Crystal record: UCo2Ni2Sn (P-4m2)

UCo2Ni2Sn was modelled from UCo4Sn (F-43m) by making a 2 + 2 superlattice of Co and Ni (001) planes.

Structure relaxed by PBEsol in the program VASP.

Computing times, on virtual CPUs of a shared AMD EPYC server
Method | k-points | One run
PBEsol (VASP) | 7×7×5 | 4.6 min on 12 CPUs
One run is the wall time to compute the 12-atom cell from scratch, at fixed geometry with those k-points, plus any analysis of its bands, orbitals and charges, which differs between methods.

A machine-learned potential finds that this structure, once disturbed, distorts and gains at least 9 meV per atom. In compounds of U, Np and Pu the orbital moment opposes the spin and is usually the larger, so a spin moment doesn't compare with a measured moment. Several 5f metals to which DFT gives moments, such as δ-Pu and UAl2, really have no magnetic order. Spin-orbit coupling is strong in a 5f shell, and a method leaves it out unless its name or settings say otherwise. Optical values are for the mean permittivity over polarisations, from direct transitions, broadened by 0.1 eV or more, and lack excitons, local fields and phonons. They have a k-mesh of their own (10×10×8), which can leave them a few per cent off. Free electrons have Gaussian fillings of 0.2 eV here, and an assumed damping of 0.1 eV. In tests on known metals, the reflectance of orange or red light was typically 5 points off, but up to 30 in coloured ones such as copper and gold. Where d or f shells are partly filled, semilocal DFT can put their empty levels several eV too low, or make an insulator a metal, and the spectrum is then far off. PBEsol: Without a Hubbard U, the 5f levels lie too near the Fermi level, and PBEsol's volumes for magnetic 5f compounds are typically 4 to 5% below the measured ones. The spins were started parallel, and another order may lie lower.

The crystal is tetragonal (P-4m2). Its primitive cell in extended XYZ format, in Å:
12
Lattice="0 -4.8732 0 -4.8732 0 0 0 0 -6.9063" pbc="T T T"
Ni -3.645 -2.437 -6.046
Ni 0 -1.208 -4.313
Ni -1.228 -2.437 -6.046
Ni 0 -3.665 -4.313
Co -1.203 0 -2.59
Co -2.437 -3.64 -0.863
Co -3.67 0 -2.59
Co -2.437 -1.234 -0.863
Sn -2.437 0 -5.18
Sn 0 -2.437 -1.727
U 0 0 -0.059
U -2.437 -2.437 -3.395

Property | PBEsol
Formation energy (eV/atom) | −0.192
Spin moment per atom (μB) | 0.03
Volume per atom (Å³) | 13.67
Reflectance at 589 nm (%) | 57.6

It has no band gap in PBEsol, and the states at the Fermi level are mainly U f and Co d. The hybrid HSE06 in our DFT code has no result, as its electronic state failed the program's own checks.

At 0 K, PBEsol in our DFT code finds it unstable, with imaginary vibration at the zone centre (down to 67i cm⁻¹).